Relaxed structures: TaWCN

One point defect at a time was put into TaWCN: N vacancy; Ta vacancy; W vacancy. The perfect cell has 32 atoms. Its lattice was held, and the atoms relaxed.

TaWCN (Pmm2), relaxed in PBE (VASP):
{"group": "Pmm2", "cell": {"a": 2.871, "b": 2.955, "c": 5.099}, "sites": [["C", "1a", 0, 0, 0.6755], ["N", "1b", 0, 0.5, 0.1614], ["Ta", "1d", 0.5, 0.5, 0.5006], ["W", "1c", 0.5, 0, 0.9959]]}

A neutral N vacancy in TaWCN (Pmm2), 32-atom cell, relaxed in PBE (VASP):
{"group": "Fmm2", "cell": {"a": 11.483, "b": 11.819, "c": 10.197}, "sites": [["C", "8c", 0, 0.1244, 0.5383], ["C", "8c", 0, 0.1247, 0.0346], ["C", "16e", 0.2497, 0.1251, 0.5373], ["N", "4a", 0, 0, 0.2938], ["N", "8b", 0.25, 0.25, 0.2948], ["N", "8c", 0, 0.2499, 0.7952], ["N", "8d", 0.2497, 0, 0.2947], ["Ta", "8d", 0.1248, 0, 0.1232], ["Ta", "8d", 0.1261, 0, 0.6259], ["Ta", "16e", 0.1245, 0.2498, 0.6253], ["W", "16e", 0.1247, 0.1242, 0.3771], ["W", "16e", 0.1259, 0.1259, 0.8766]]}

A neutral Ta vacancy in TaWCN (Pmm2), 32-atom cell, relaxed in PBE (VASP):
{"group": "Fmm2", "cell": {"a": 11.483, "b": 11.819, "c": 10.197}, "sites": [["C", "16e", 0.1258, 0.124, 0.9144], ["C", "16e", 0.1274, 0.1316, 0.4056], ["N", "8d", 0.1254, 0, 0.1683], ["N", "8d", 0.1285, 0, 0.6782], ["N", "16e", 0.1231, 0.2477, 0.6684], ["Ta", "4a", 0, 0, 0.0011], ["Ta", "8b", 0.25, 0.25, 0.4984], ["Ta", "8c", 0, 0.2455, 0.4967], ["Ta", "8d", 0.2367, 0, 0.5001], ["W", "8c", 0, 0.1212, 0.7545], ["W", "8c", 0, 0.1248, 0.2551], ["W", "16e", 0.2498, 0.1251, 0.7523]]}

A neutral W vacancy in TaWCN (Pmm2), 32-atom cell, relaxed in PBE (VASP):
{"group": "Fmm2", "cell": {"a": 11.483, "b": 11.819, "c": 10.197}, "sites": [["C", "8d", 0.125, 0, 0.537], ["C", "8d", 0.1296, 0, 0.05], ["C", "16e", 0.1222, 0.25, 0.5355], ["N", "16e", 0.1249, 0.1243, 0.2945], ["N", "16e", 0.1302, 0.1327, 0.7919], ["Ta", "8c", 0, 0.1215, 0.1225], ["Ta", "8c", 0, 0.1271, 0.6272], ["Ta", "16e", 0.2498, 0.1253, 0.6246], ["W", "4a", 0, 0, 0.3779], ["W", "8b", 0.25, 0.25, 0.3744], ["W", "8c", 0, 0.2499, 0.3739], ["W", "8d", 0.2412, 0, 0.878]]}
